Crystal record: Hf2Nb2AlN5 (I4/mmm)

Hf2Nb2AlN5 was built from Hf2Ti2VN5 (I4/mmm; itself made from TiN by substitution) by replacing Ti by Nb, then replacing V by Al.

Method
The geometry is from PBEsol (Quantum ESPRESSO, 45 Ry cutoff) under symmetry constraints. Values from the machine-learned potential PET-OMat-S follow a separate relaxation.

Computing times, on virtual CPUs of a shared server
Method | k-points | One run
PBEsol (Quantum ESPRESSO) | 9×9×9 | 2 min on 8 CPUs
PET-OMat-S | n/a | under 1 s on 1 CPU
One run is the wall time to compute the 10-atom cell from scratch, at fixed geometry with those k-points, plus any analysis of its bands, orbitals and charges, which differs between methods.

The density of states is a broadened average over interpolated bands, and can be 20% or more from the value at the Fermi level itself.

Structure
The crystal is tetragonal (I4/mmm). Its primitive cell in extended XYZ format, in Å:
10
Lattice="0 -3.0863 0 -3.0863 0 0 1.5432 -1.5432 -11.0502" pbc="T T T"
N 0 -3.086 -6.557
N -1.543 -1.543 -9.082
N -1.543 -1.543 0
N 0 -3.086 -1.969
N -1.543 -1.543 -4.493
Nb 0 -3.086 -8.843
Nb -1.543 -1.543 -2.207
Al 0 0 0
Hf 0 -3.086 -4.289
Hf -1.543 -1.543 -6.761

Properties
Property | Method and value
Formation energy (eV/atom) | PBEsol gives −1.478, PET-OMat-S gives −1.300
Volume per atom (Å³) | PBEsol gives 10.53, PET-OMat-S gives 10.91
Bulk modulus (GPa) | PET-OMat-S gives 273
Density of states at E_F (states/eV per atom) | PBEsol gives 0.31

It has no band gap in PBEsol, and the states at the Fermi level are mainly Nb d and Hf d.

Stability
At 0 K, PET-OMat-S finds no imaginary vibration in a supercell of 40 atoms.